Relaxed structures: Hf2ZrS3Se3

In Hf2ZrS3Se3, every Hf atom was replaced by Ti or Sn. Each began in the structure of Hf2ZrS3Se3, and the atoms and the lattice relaxed within its symmetry.

Hf2ZrS3Se3 (P3m1), relaxed in PBE+D3(BJ) (VASP):
{"group": "P3m1", "cell": {"a": 3.665, "c": 17.723}, "sites": [["Hf", "1a", 0, 0, 0.6635], ["Hf", "1a", 0, 0, 0.9974], ["S", "1b", "1/3", "2/3", 0.4235], ["S", "1b", "1/3", "2/3", 0.7439], ["S", "1c", "2/3", "1/3", 0.5832], ["Se", "1b", "1/3", "2/3", 0.0881], ["Se", "1c", "2/3", "1/3", 0.25], ["Se", "1c", "2/3", "1/3", 0.9069], ["Zr", "1a", 0, 0, 0.3435]]}

Ti2ZrS3Se3 (P3m1), relaxed in PBE+D3(BJ) (VASP):
{"group": "P3m1", "cell": {"a": 3.513, "c": 17.216}, "sites": [["S", "1b", "1/3", "2/3", 0.4308], ["S", "1b", "1/3", "2/3", 0.7466], ["S", "1c", "2/3", "1/3", 0.5878], ["Se", "1b", "1/3", "2/3", 0.0829], ["Se", "1c", "2/3", "1/3", 0.2437], ["Se", "1c", "2/3", "1/3", 0.904], ["Ti", "1a", 0, 0, 0.6669], ["Ti", "1a", 0, 0, 0.9933], ["Zr", "1a", 0, 0, 0.3441]]}

Sn2ZrS3Se3 (P3m1), relaxed in PBE+D3(BJ) (VASP):
{"group": "P3m1", "cell": {"a": 3.731, "c": 17.705}, "sites": [["S", "1b", "1/3", "2/3", 0.4221], ["S", "1b", "1/3", "2/3", 0.7455], ["S", "1c", "2/3", "1/3", 0.581], ["Se", "1b", "1/3", "2/3", 0.0895], ["Se", "1c", "2/3", "1/3", 0.2517], ["Se", "1c", "2/3", "1/3", 0.9055], ["Sn", "1a", 0, 0, 0.6632], ["Sn", "1a", 0, 0, 0.9975], ["Zr", "1a", 0, 0, 0.344]]}

Ti2ZrS3Se3 (P3m1), held on the lattice of Hf2ZrS3Se3, relaxed in PBE+D3(BJ) (VASP):
{"group": "P3m1", "cell": {"a": 3.666, "c": 17.727}, "sites": [["S", "1b", "1/3", "2/3", 0.4235], ["S", "1b", "1/3", "2/3", 0.7415], ["S", "1c", "2/3", "1/3", 0.5942], ["Se", "1b", "1/3", "2/3", 0.0777], ["Se", "1c", "2/3", "1/3", 0.2492], ["Se", "1c", "2/3", "1/3", 0.9095], ["Ti", "1a", 0, 0, 0.6676], ["Ti", "1a", 0, 0, 0.9935], ["Zr", "1a", 0, 0, 0.3433]]}
